Computed properties of Y3PS2 (C2/c)

Y3PS2 was derived from Y3PS2 (Immm) by rearranging the P and S atoms into a pattern of space group C2/c.

Structure relaxed by r2SCAN in the program VASP. Relaxed separately: PBEsol (VASP) and the machine-learned potential MACE-MPA-0.

Computing times, on virtual CPUs of a shared Intel Xeon server
Method | k-points | One run
r2SCAN (VASP) | 6×5×6 | not given
r2SCAN (GPAW) | 6×5×6 | 11 min on 8 CPUs
PBEsol (VASP) | 6×5×6 | not given
MACE-MPA-0 | n/a | under 1 s on 1 CPU
One run is the wall time to compute the 12-atom cell from scratch, at fixed geometry with those k-points, plus any analysis of its bands, orbitals and charges, which differs between methods.

The formation energy's elemental references include orthorhombic P and the S8 molecule. The density of states is a broadened average over interpolated bands, and can be 20% or more from the value at the Fermi level itself. The k-mesh alone can make changes of about 3% in the density of states, so its trend here is hardly resolved.

{"space_group": "C2/c (No. 15)", "abc_angstrom": [6.833, 11.841, 6.837], "angles": [90, 109.55, 90], "sites": [["P", "4e", 0, 0.415, 0.25], ["S", "4e", 0, 0.0833, 0.25], ["S", "4e", 0, 0.2488, 0.75], ["Y", "8f", 0.2418, 0.4196, 0.0006], ["Y", "4d", 0.25, 0.75, 0]]}

Formation energy (eV/atom): r2SCAN gives −2.213, PBEsol gives −2.040, MACE-MPA-0 gives −1.939
Volume per atom (Å³): r2SCAN gives 21.72, PBEsol gives 20.92, MACE-MPA-0 gives 21.78
Bulk modulus (GPa): MACE-MPA-0 gives 84
Density of states within 0.4 eV of E_F (states/eV per atom): r2SCAN gives 0.35, PBEsol gives 0.35

It has no band gap in r2SCAN, and the states at the Fermi level are mainly Y d.

At 0 K, MACE-MPA-0 finds no imaginary vibration at the zone centre.